Relaxed structures: Zr7TaC4N4

The amount of Hf in Zr7TaC4N4 was varied, by putting it in place of one Zr atom (site 5 of 7) in cells of 32 and 16 atoms. In each cell the atoms and the lattice relaxed.

Zr7TaC4N4 (Pm), relaxed in PBEsol (our DFT code):
{"group": "Pm", "cell": {"a": 7.74, "b": 3.193, "c": 7.791, "beta": 90.74}, "sites": [["C", "1a", 0.2466, 0, 0.2507], ["C", "1a", 0.4986, 0, 0.502], ["C", "1a", 0.7489, 0, 0.751], ["C", "1b", 0.7642, 0.5, 0.2475], ["N", "1a", 0.9993, 0, 0.005], ["N", "1b", 0.0007, 0.5, 0.4944], ["N", "1b", 0.2436, 0.5, 0.7539], ["N", "1b", 0.4986, 0.5, 0.999], ["Ta", "1a", 0.9607, 0, 0.2848], ["Zr", "1a", 0.0374, 0, 0.7055], ["Zr", "1a", 0.4548, 0, 0.7941], ["Zr", "1a", 0.5478, 0, 0.2108], ["Zr", "1b", 0.2098, 0.5, 0.0468], ["Zr", "1b", 0.2895, 0.5, 0.4611], ["Zr", "1b", 0.709, 0.5, 0.5388], ["Zr", "1b", 0.7904, 0.5, 0.9546]]}

Zr7TaC4N4 (Pm), relaxed in BEEF-vdW (VASP):
{"group": "Pm", "cell": {"a": 7.819, "b": 3.223, "c": 7.884, "beta": 90.55}, "sites": [["C", "1a", 0.2464, 0, 0.2503], ["C", "1a", 0.4985, 0, 0.5021], ["C", "1a", 0.7494, 0, 0.7516], ["C", "1b", 0.7642, 0.5, 0.2475], ["N", "1a", 0.9993, 0, 0.0051], ["N", "1b", 0.0009, 0.5, 0.4949], ["N", "1b", 0.2435, 0.5, 0.754], ["N", "1b", 0.4986, 0.5, 0.9988], ["Ta", "1a", 0.9597, 0, 0.2837], ["Zr", "1a", 0.0368, 0, 0.7053], ["Zr", "1a", 0.4555, 0, 0.7932], ["Zr", "1a", 0.5483, 0, 0.2122], ["Zr", "1b", 0.2105, 0.5, 0.0482], ["Zr", "1b", 0.2901, 0.5, 0.4601], ["Zr", "1b", 0.7085, 0.5, 0.539], ["Zr", "1b", 0.7897, 0.5, 0.9542]]}

Zr7TaC4N4 (Pm), relaxed in r2SCAN+SOC (our DFT code):
{"group": "Pm", "cell": {"a": 7.797, "b": 3.213, "c": 7.864, "beta": 90.52}, "sites": [["C", "1a", 0.2455, 0, 0.2499], ["C", "1a", 0.4983, 0, 0.5021], ["C", "1a", 0.7498, 0, 0.7521], ["C", "1b", 0.7647, 0.5, 0.2475], ["N", "1a", 0.9993, 0, 0.0053], ["N", "1b", 0.0011, 0.5, 0.495], ["N", "1b", 0.2435, 0.5, 0.754], ["N", "1b", 0.4986, 0.5, 0.9987], ["Ta", "1a", 0.96, 0, 0.2835], ["Zr", "1a", 0.037, 0, 0.7054], ["Zr", "1a", 0.4556, 0, 0.7934], ["Zr", "1a", 0.5478, 0, 0.2119], ["Zr", "1b", 0.2098, 0.5, 0.0477], ["Zr", "1b", 0.2897, 0.5, 0.46], ["Zr", "1b", 0.7088, 0.5, 0.539], ["Zr", "1b", 0.7904, 0.5, 0.9545]]}

Zr7TaC4N4 (Pm), relaxed in HSE06 (our DFT code):
{"group": "Pm", "cell": {"a": 7.761, "b": 3.2, "c": 7.825, "beta": 90.6}, "sites": [["C", "1a", 0.246, 0, 0.2496], ["C", "1a", 0.4982, 0, 0.5021], ["C", "1a", 0.7499, 0, 0.7523], ["C", "1b", 0.7638, 0.5, 0.2477], ["N", "1a", 0.9996, 0, 0.0049], ["N", "1b", 0.001, 0.5, 0.495], ["N", "1b", 0.2436, 0.5, 0.7538], ["N", "1b", 0.4985, 0.5, 0.9984], ["Ta", "1a", 0.9601, 0, 0.2842], ["Zr", "1a", 0.0369, 0, 0.7054], ["Zr", "1a", 0.4559, 0, 0.7932], ["Zr", "1a", 0.5478, 0, 0.2119], ["Zr", "1b", 0.2097, 0.5, 0.0475], ["Zr", "1b", 0.2898, 0.5, 0.4597], ["Zr", "1b", 0.7084, 0.5, 0.5393], ["Zr", "1b", 0.7907, 0.5, 0.9547]]}

Zr7TaC4N4 (Pm), relaxed in HISS (our DFT code):
{"group": "Pm", "cell": {"a": 7.749, "b": 3.192, "c": 7.815, "beta": 90.51}, "sites": [["C", "1a", 0.2455, 0, 0.2492], ["C", "1a", 0.4979, 0, 0.5022], ["C", "1a", 0.7503, 0, 0.7527], ["C", "1b", 0.7638, 0.5, 0.2478], ["N", "1a", 0.9999, 0, 0.0044], ["N", "1b", 0.0012, 0.5, 0.4951], ["N", "1b", 0.2436, 0.5, 0.7538], ["N", "1b", 0.4984, 0.5, 0.9982], ["Ta", "1a", 0.9601, 0, 0.2843], ["Zr", "1a", 0.0367, 0, 0.7056], ["Zr", "1a", 0.4563, 0, 0.7926], ["Zr", "1a", 0.5477, 0, 0.2124], ["Zr", "1b", 0.2093, 0.5, 0.0478], ["Zr", "1b", 0.2899, 0.5, 0.4591], ["Zr", "1b", 0.7084, 0.5, 0.5395], ["Zr", "1b", 0.7911, 0.5, 0.9551]]}

Hf substituting for Zr (site 5 of 7) in Zr7TaC4N4 (Pm), 7.14% Hf, relaxed in r2SCAN (our DFT code):
32
Lattice="0 -6.4227 0 7.7886 0 -0.0115 -0.0539 3.2114 7.8588" pbc="T T T"
N 0.006 -6.407 0.037
N 0.006 -3.228 0.037
Hf 1.634 -4.817 0.374
Zr 1.635 -1.606 0.368
Zr 4.253 -3.212 1.66
Zr 4.253 0.001 1.66
C 5.939 -4.817 1.935
C 5.945 -1.606 1.936
C 1.901 -3.218 1.95
C 1.901 0.006 1.95
Ta 7.464 -3.215 2.218
Ta 7.464 0.004 2.218
Zr 2.23 -4.817 3.61
Zr 2.228 -1.606 3.606
N -0.019 -4.817 3.887
C 3.851 -3.21 3.941
N -0.015 -1.606 3.891
C 3.851 -0.001 3.941
Zr 5.493 -1.606 4.229
Zr 5.493 1.606 4.229
Zr 0.25 -3.21 5.545
Zr 0.25 -0.001 5.545
C 5.798 -3.212 5.905
N 1.849 -1.606 5.943
C 5.798 0 5.905
N 1.857 1.606 5.922
Zr 3.505 -3.212 6.229
Zr 3.505 0.001 6.229
Zr 6.104 -1.606 7.495
Zr 6.107 1.606 7.493
N 3.81 -1.606 7.848
N 3.831 1.606 7.842

Hf substituting for Zr (site 5 of 7) in Zr7TaC4N4 (Pm), 7.14% Hf, relaxed in PBEsol (our DFT code):
32
Lattice="0 -6.3814 0 7.7324 0 -0.0285 -0.0708 3.1907 7.7856" pbc="T T T"
N 0.005 -3.204 0.035
N 0.005 0.014 0.035
Hf 1.622 -4.786 0.359
Zr 1.622 -1.595 0.354
Zr 4.219 -3.191 1.626
Zr 4.219 0 1.626
C 5.889 -4.786 1.905
C 1.889 -3.196 1.936
C 5.894 -1.595 1.906
C 1.889 0.005 1.936
Ta 7.411 -3.194 2.193
Ta 7.411 0.003 2.193
Zr 2.205 -4.786 3.58
Zr 2.203 -1.595 3.578
N -0.031 -4.786 3.846
N -0.028 -1.595 3.849
C 3.817 -3.19 3.895
C 3.817 -0.001 3.895
Zr 5.445 -1.595 4.175
Zr 5.444 1.595 4.175
Zr 0.239 -3.19 5.491
Zr 0.239 -0.001 5.491
C 5.736 -3.191 5.828
C 5.736 0 5.828
N 1.824 -1.595 5.879
N 1.831 1.595 5.861
Zr 3.461 -3.191 6.169
Zr 3.461 0.001 6.169
Zr 6.043 -1.595 7.413
Zr 6.048 1.595 7.412
N 3.769 -1.595 7.769
N 3.787 1.595 7.763

Hf substituting for Zr (site 5 of 7) in Zr7TaC4N4 (Pm), 7.14% Hf, relaxed in BEEF-vdW (VASP):
32
Lattice="0 -6.4414 0 7.8093 0 -0.0138 -0.0564 3.2207 7.8793" pbc="T T T"
N 0.008 -6.424 0.035
N 0.008 -3.239 0.035
Hf 1.643 -4.831 0.375
Zr 1.646 -1.61 0.373
Zr 4.268 -3.221 1.666
Zr 4.268 0.001 1.666
C 5.951 -4.831 1.939
C 5.957 -1.61 1.94
C 1.911 -3.227 1.958
C 1.911 0.006 1.958
Ta 7.482 -3.224 2.223
Ta 7.482 0.004 2.223
Zr 2.237 -4.831 3.619
Zr 2.235 -1.61 3.616
N -0.022 -4.831 3.896
C 3.862 -3.22 3.95
N -0.018 -1.61 3.901
C 3.862 -0.001 3.95
Zr 5.504 -1.61 4.237
Zr 5.503 1.61 4.237
Zr 0.247 -3.22 5.559
Zr 0.247 -0.001 5.559
C 5.809 -3.221 5.914
C 5.809 0 5.914
N 1.86 1.61 5.937
N 1.851 -1.61 5.96
Zr 3.512 -3.222 6.242
Zr 3.512 0.001 6.242
Zr 6.112 -1.61 7.51
Zr 6.117 1.61 7.509
N 3.816 -1.61 7.87
N 3.839 1.61 7.863

Hf substituting for Zr (site 5 of 7) in Zr7TaC4N4 (Pm), 7.14% Hf, relaxed in r2SCAN+SOC (our DFT code):
32
Lattice="0 -6.4217 0 7.7879 0 -0.0113 -0.0537 3.2108 7.8584" pbc="T T T"
N 0.007 -6.405 0.037
N 0.007 -3.227 0.037
Hf 1.634 -4.816 0.375
Zr 1.634 -1.605 0.369
Zr 4.253 -3.211 1.66
Zr 4.253 0.001 1.66
C 5.939 -4.816 1.935
C 1.9 -3.218 1.95
C 5.945 -1.605 1.936
C 1.9 0.007 1.95
Ta 7.464 -3.215 2.218
Ta 7.464 0.004 2.218
Zr 2.229 -4.816 3.61
Zr 2.227 -1.605 3.606
N -0.018 -4.816 3.886
C 3.851 -3.21 3.941
N -0.014 -1.605 3.89
C 3.851 -0.001 3.941
Zr 5.493 -1.605 4.228
Zr 5.492 1.605 4.228
Zr 0.25 -3.21 5.545
Zr 0.25 -0.001 5.545
C 5.798 -3.211 5.904
N 1.849 -1.605 5.944
C 5.798 0 5.904
N 1.857 1.605 5.922
Zr 3.505 -3.211 6.229
Zr 3.505 0 6.229
Zr 6.104 -1.605 7.494
Zr 6.107 1.605 7.493
N 3.809 -1.605 7.849
N 3.83 1.605 7.842

Hf substituting for Zr (site 5 of 7) in Zr7TaC4N4 (Pm), 7.14% Hf, relaxed in HSE06 (our DFT code):
32
Lattice="0 -6.398 0 7.7542 0 -0.016 -0.0582 3.199 7.8205" pbc="T T T"
N 0.006 -3.211 0.034
N 0.006 0.012 0.034
Hf 1.626 -4.798 0.368
Zr 1.626 -1.599 0.365
Zr 4.234 -3.2 1.651
Zr 4.234 0.001 1.651
C 5.906 -4.798 1.924
C 1.894 -3.202 1.941
C 5.91 -1.599 1.925
C 1.894 0.003 1.941
Ta 7.43 -3.201 2.208
Ta 7.43 0.002 2.208
Zr 2.218 -4.798 3.59
Zr 2.216 -1.599 3.587
N -0.022 -4.798 3.869
C 3.832 -3.198 3.921
N -0.019 -1.599 3.872
C 3.832 -0.001 3.921
Zr 5.465 -1.599 4.206
Zr 5.465 1.599 4.206
Zr 0.244 -3.198 5.518
Zr 0.244 -0.001 5.518
C 5.77 -3.199 5.874
N 1.839 -1.599 5.907
C 5.77 0 5.874
N 1.846 1.599 5.891
Zr 3.488 -3.2 6.193
Zr 3.488 0.001 6.193
Zr 6.074 -1.599 7.456
Zr 6.077 1.599 7.455
N 3.793 -1.599 7.804
N 3.808 1.599 7.8

Hf substituting for Zr (site 5 of 7) in Zr7TaC4N4 (Pm), 7.14% Hf, relaxed in HISS (our DFT code):
32
Lattice="0 -6.3837 0 7.7415 0 -0.0103 -0.0524 3.1919 7.8098" pbc="T T T"
N 0.008 -3.204 0.031
N 0.008 0.012 0.031
Hf 1.621 -4.788 0.371
Zr 1.621 -1.596 0.368
Zr 4.228 -3.193 1.655
Zr 4.228 0.001 1.655
C 5.898 -4.788 1.926
C 1.89 -3.196 1.936
C 5.901 -1.596 1.926
C 1.89 0.004 1.936
Ta 7.419 -3.193 2.21
Ta 7.419 0.002 2.21
Zr 2.217 -4.788 3.581
Zr 2.216 -1.596 3.579
N -0.017 -4.788 3.865
C 3.826 -3.191 3.919
N -0.014 -1.596 3.868
C 3.826 -0.001 3.919
Zr 5.459 -1.596 4.206
Zr 5.458 1.596 4.205
Zr 0.247 -3.191 5.512
Zr 0.247 -0.001 5.512
C 5.767 -3.192 5.873
N 1.84 -1.596 5.901
C 5.767 0 5.873
N 1.847 1.596 5.885
Zr 3.49 -3.193 6.184
Zr 3.49 0.001 6.184
Zr 6.073 -1.596 7.454
Zr 6.076 1.596 7.452
N 3.792 -1.596 7.795
N 3.808 1.596 7.79

Hf substituting for Zr (site 5 of 7) in Zr7TaC4N4 (Pm), 14.3% Hf, relaxed in r2SCAN (our DFT code):
16
Lattice="0 -3.208 0 -7.785 0 0.0102 0.0526 0 -7.853" pbc="T T T"
N -7.714 0 -7.809
Hf -6.097 -1.604 -7.47
Zr -3.48 0 -6.184
C -1.792 -1.604 -5.908
C -5.83 0 -5.904
Ta -0.272 0 -5.624
Zr -5.503 -1.604 -4.242
N -7.748 -1.604 -3.958
C -3.885 0 -3.903
Zr -2.245 -1.604 -3.614
Zr -7.481 0 -2.301
N -5.883 -1.604 -1.904
C -1.936 0 -1.939
Zr -4.231 0 -1.617
Zr -1.627 -1.604 -0.355
N -3.921 -1.604 0

Hf substituting for Zr (site 5 of 7) in Zr7TaC4N4 (Pm), 14.3% Hf, relaxed in PBEsol (our DFT code):
16
Lattice="0 -3.1878 0 -7.7293 0 0.0247 0.0669 0 -7.782" pbc="T T T"
N -7.648 0 -7.723
Hf -6.039 -1.594 -7.397
Zr -3.444 0 -6.13
C -1.772 -1.594 -5.851
C -5.771 0 -5.83
Ta -0.254 0 -5.564
Zr -5.458 -1.594 -4.183
N -7.689 -1.594 -3.911
C -3.846 0 -3.861
Zr -2.22 -1.594 -3.58
Zr -7.421 0 -2.266
N -5.835 -1.594 -1.881
C -1.925 0 -1.927
Zr -4.204 0 -1.59
Zr -1.615 -1.594 -0.348
N -3.889 -1.594 0.009

Hf substituting for Zr (site 5 of 7) in Zr7TaC4N4 (Pm), 14.3% Hf, relaxed in BEEF-vdW (VASP):
16
Lattice="0 -3.2175 0 -7.8049 0 0.0117 0.0542 0 -7.8739" pbc="T T T"
N -7.73 0 -7.83
Hf -6.106 -1.609 -7.488
Zr -3.484 0 -6.197
C -1.798 -1.609 -5.923
C -5.838 0 -5.914
Ta -0.272 0 -5.638
Zr -5.514 -1.609 -4.251
N -7.768 -1.609 -3.967
C -3.892 0 -3.913
Zr -2.252 -1.609 -3.625
Zr -7.502 0 -2.307
N -5.899 -1.609 -1.907
C -1.944 0 -1.947
Zr -4.243 0 -1.623
Zr -1.637 -1.609 -0.358
N -3.932 -1.609 0.003

Hf substituting for Zr (site 5 of 7) in Zr7TaC4N4 (Pm), 14.3% Hf, relaxed in r2SCAN+SOC (our DFT code):
16
Lattice="0 -3.2075 0 -7.7842 0 0.0098 0.0522 0 -7.8518" pbc="T T T"
N -7.713 0 -7.808
Hf -6.097 -1.604 -7.469
Zr -3.48 0 -6.183
C -1.791 -1.604 -5.908
C -5.83 0 -5.904
Ta -0.271 0 -5.624
Zr -5.504 -1.604 -4.241
N -7.747 -1.604 -3.958
C -3.884 0 -3.902
Zr -2.244 -1.604 -3.615
Zr -7.48 0 -2.301
N -5.883 -1.604 -1.903
C -1.936 0 -1.938
Zr -4.232 0 -1.617
Zr -1.627 -1.604 -0.355
N -3.922 -1.604 0.001

Hf substituting for Zr (site 5 of 7) in Zr7TaC4N4 (Pm), 14.3% Hf, relaxed in HSE06 (our DFT code):
16
Lattice="0 -3.1959 0 -7.7525 0 0.0161 0.0584 0 -7.8184" pbc="T T T"
N -7.68 0 -7.772
Hf -6.068 -1.598 -7.434
Zr -3.459 0 -6.153
C -1.786 -1.598 -5.879
C -5.798 0 -5.868
Ta -0.266 0 -5.594
Zr -5.476 -1.598 -4.218
N -7.713 -1.598 -3.933
C -3.865 0 -3.882
Zr -2.234 -1.598 -3.595
Zr -7.45 0 -2.286
N -5.855 -1.598 -1.897
C -1.925 0 -1.929
Zr -4.21 0 -1.611
Zr -1.619 -1.598 -0.351
N -3.901 -1.598 0

Hf substituting for Zr (site 5 of 7) in Zr7TaC4N4 (Pm), 14.3% Hf, relaxed in HISS (our DFT code):
16
Lattice="0 -3.1882 0 -7.7404 0 0.0105 0.0526 0 -7.8076" pbc="T T T"
N -7.671 0 -7.77
Hf -6.066 -1.594 -7.426
Zr -3.459 0 -6.143
C -1.788 -1.594 -5.872
C -5.798 0 -5.868
Ta -0.27 0 -5.586
Zr -5.47 -1.594 -4.221
N -7.703 -1.594 -3.934
C -3.864 0 -3.879
Zr -2.233 -1.594 -3.59
Zr -7.441 0 -2.287
N -5.847 -1.594 -1.899
C -1.922 0 -1.924
Zr -4.201 0 -1.615
Zr -1.613 -1.594 -0.349
N -3.897 -1.594 -0.004
